Orthorhombic Hf3VO8 from first principles

Hf3VO8 was derived from Hf3TiO8 (Pmm2; itself made from HfO2 by substitution) by replacing Ti by V.

VASP relaxed the cell in LDA, with PBE PAW potentials (O, V_sv, Hf_pv), a 520 eV cutoff, Gaussian smearing of 0.1 eV. A copy was also relaxed with the machine-learned potential MACE-MPA-0.

Computing times, on virtual CPUs of a shared server
Method | k-points | One run
LDA (VASP) | 9×5×6 | 3.5 min on 8 CPUs
SCAN (VASP) | 9×5×6 | 17 min on 8 CPUs
MACE-MPA-0 | n/a | under 1 s on 1 CPU
One run is the wall time to compute the 12-atom cell from scratch, at fixed geometry with those k-points, plus any analysis of its bands, orbitals and charges, which differs between methods.

A machine-learned potential finds that this structure, once disturbed, distorts and gains at least 66 meV per atom. LDA often misses the gap of magnetic compounds like this one. The spins were started parallel, and another order may lie lower.

The crystal is orthorhombic (Pmm2). Its primitive cell in extended XYZ format, in Å:
12
Lattice="3.4598 0 0 0 6.9772 0 0 0 5.044" pbc="T T T"
O 0 1.769 3.554
O 1.73 0 3.958
O 1.73 0 1.444
O 0 1.821 0.972
O 0 5.208 3.554
O 1.73 3.489 4.19
O 1.73 3.489 1.537
O 0 5.156 0.972
V 0 3.489 0.043
Hf 1.73 1.756 2.514
Hf 0 0 5.009
Hf 1.73 5.221 2.514

At 0 K, MACE-MPA-0 finds it unstable, with imaginary vibration at the zone centre (down to 200i cm⁻¹).

Method | Formation energy (eV/atom) | Spin moment per atom (μB) | Volume per atom (Å³)
LDA | −3.566 | 0.08 | 10.15
MACE-MPA-0 | n/a | n/a | 11.11

It has no band gap in LDA, and the states at the Fermi level are mainly V d.